Relaxed structures: AgNiSO4F

One point defect at a time was put into AgNiSO4F: Ni-on-S antisite; Ni vacancy (site 1 of 2). The perfect cell has 32 atoms. Its lattice was held, and the atoms relaxed.

AgNiSO4F (P-1), spin-polarized, relaxed in r2SCAN:
{"group": "P-1", "cell": {"a": 5.441, "b": 5.526, "c": 7.181, "alpha": 107.33, "beta": 103.31, "gamma": 104.95}, "sites": [["Ag", "2i", 0.3433, 0.662, 0.2142], ["F", "2i", 0.0462, 0.892, 0.2334], ["Ni", "1a", 0, 0, 0], ["Ni", "1b", 0, 0, 0.5], ["O", "2i", 0.1109, 0.6871, 0.8452], ["O", "2i", 0.2432, 0.4083, 0.5821], ["O", "2i", 0.3176, 0.8784, 0.6275], ["O", "2i", 0.418, 0.2384, 0.1119], ["S", "2i", 0.3107, 0.6842, 0.7342]]}

AgNiSO4F (P-1), spin-polarized, relaxed in PBEsol:
{"group": "P-1", "cell": {"a": 5.418, "b": 5.48, "c": 7.208, "alpha": 107.01, "beta": 104.03, "gamma": 104.64}, "sites": [["Ag", "2i", 0.3429, 0.6609, 0.2156], ["F", "2i", 0.0564, 0.9005, 0.2383], ["Ni", "1a", 0, 0, 0], ["Ni", "1b", 0, 0, 0.5], ["O", "2i", 0.1086, 0.6868, 0.8491], ["O", "2i", 0.239, 0.4078, 0.5831], ["O", "2i", 0.3186, 0.8863, 0.6339], ["O", "2i", 0.4149, 0.2414, 0.1074], ["S", "2i", 0.3096, 0.6855, 0.738]]}

A neutral Ni-on-S antisite in AgNiSO4F (P-1), 32-atom cell, spin-polarized, relaxed in r2SCAN:
32
Lattice="4.0849 5.2866 0.003 2.9485 -2.647 -6.5392 -3.8469 2.7799 -6.3756" pbc="T T T"
F 3.328 4.151 -11.415
O 1.776 2.127 -10.267
Ni 2.501 4.016 -9.699
O -0.866 0.383 -9.149
O 4.079 3.064 -8.736
Ni -1.455 1.866 -8.403
S 4.114 1.711 -8.133
Ag 0.931 -0.013 -8.001
F 1.536 3.805 -8.019
Ag -0.228 5.226 -8.041
O 2.855 1.406 -7.406
O 1.224 6.679 -7.335
O 5.239 1.605 -7.169
O -0.042 1.613 -7.045
Ni 1.474 2.64 -6.468
O -2.132 3.742 -5.671
O 1.686 -1.396 -5.559
O 3.348 3.69 -5.593
Ag 2.44 5.846 -5.597
O 0.282 3.989 -5.509
F 1.646 1.562 -4.879
S -0.966 3.716 -4.755
S 4.551 3.613 -4.737
Ag 3.409 0.11 -4.579
O 4.649 2.255 -4.124
O -0.893 2.386 -4.071
O 4.469 4.624 -3.655
Ni 0.774 1.487 -3.162
O 1.391 3.365 -2.669
O 2.38 0.797 -2.354
F -0.219 1.217 -1.521
Ni 4.041 5.23 -0.033

A neutral Ni-on-S antisite in AgNiSO4F (P-1), 32-atom cell, spin-polarized, relaxed in PBEsol:
32
Lattice="4.0844 5.2629 -0.0236 2.9686 -2.6181 -6.5731 -3.7801 2.7483 -6.3662" pbc="T T T"
F 3.43 4.162 -11.436
Ag -0.384 2.793 -10.754
O 1.862 2.138 -10.327
Ni 2.551 4.012 -9.747
O -0.843 0.337 -9.13
O 4.1 3.096 -8.775
Ni -1.451 1.851 -8.468
S 4.128 1.733 -8.162
F 1.558 3.735 -8.085
Ag 0.958 -0.084 -7.989
Ag -0.186 5.196 -8.033
O 2.863 1.408 -7.449
O 1.263 6.651 -7.346
O 5.255 1.644 -7.188
O 0.013 1.583 -7.07
Ni 1.456 2.599 -6.519
O -2.092 3.723 -5.691
Ag 2.533 5.816 -5.693
O 1.775 -1.369 -5.574
O 3.415 3.702 -5.648
O 0.344 3.964 -5.552
F 1.704 1.6 -4.878
S 4.62 3.601 -4.789
S -0.91 3.687 -4.788
O 4.696 2.217 -4.204
O -0.836 2.346 -4.098
O 4.543 4.596 -3.678
Ni 0.799 1.521 -3.181
O 1.406 3.367 -2.686
O 2.349 0.834 -2.393
F -0.176 1.195 -1.552
Ni 4.068 5.2 -0.066

A neutral Ni vacancy (site 1 of 2) in AgNiSO4F (P-1), 32-atom cell, spin-polarized, relaxed in r2SCAN:
{"group": "P-1", "cell": {"a": 6.681, "b": 7.646, "c": 7.948, "alpha": 67.77, "beta": 88.88, "gamma": 87.79}, "sites": [["Ag", "2i", 0.1193, 0.2106, 0.5785], ["Ag", "2i", 0.3359, 0.2582, 0.9554], ["F", "2i", 0.134, 0.9512, 0.8017], ["F", "2i", 0.3622, 0.533, 0.7089], ["Ni", "1h", 0.5, 0.5, 0.5], ["Ni", "2i", 0.2487, 0.7474, 0.7561], ["O", "2i", 0.0148, 0.3095, 0.8316], ["O", "2i", 0.0377, 0.3593, 0.2062], ["O", "2i", 0.2183, 0.8894, 0.4653], ["O", "2i", 0.2299, 0.4904, 0.3774], ["O", "2i", 0.288, 0.5872, 0.0481], ["O", "2i", 0.2941, 0.9595, 0.1453], ["O", "2i", 0.4654, 0.2187, 0.6272], ["O", "2i", 0.47, 0.1183, 0.3037], ["S", "2i", 0.1327, 0.5366, 0.1935], ["S", "2i", 0.3777, 0.9398, 0.3206]]}

A neutral Ni vacancy (site 1 of 2) in AgNiSO4F (P-1), 32-atom cell, spin-polarized, relaxed in PBEsol:
{"group": "P-1", "cell": {"a": 6.662, "b": 7.673, "c": 7.898, "alpha": 67.26, "beta": 89.1, "gamma": 88.32}, "sites": [["Ag", "2i", 0.1113, 0.2133, 0.5818], ["Ag", "2i", 0.336, 0.2597, 0.9569], ["F", "2i", 0.1342, 0.9446, 0.801], ["F", "2i", 0.3642, 0.5343, 0.7082], ["Ni", "1h", 0.5, 0.5, 0.5], ["Ni", "2i", 0.2488, 0.7474, 0.7525], ["O", "2i", 0.014, 0.3078, 0.8349], ["O", "2i", 0.0371, 0.3589, 0.2071], ["O", "2i", 0.2183, 0.8811, 0.4679], ["O", "2i", 0.2333, 0.4916, 0.3783], ["O", "2i", 0.2908, 0.5886, 0.0439], ["O", "2i", 0.2946, 0.9591, 0.1435], ["O", "2i", 0.4617, 0.2234, 0.6252], ["O", "2i", 0.4737, 0.1146, 0.3069], ["S", "2i", 0.1338, 0.5382, 0.1921], ["S", "2i", 0.3806, 0.9357, 0.3213]]}
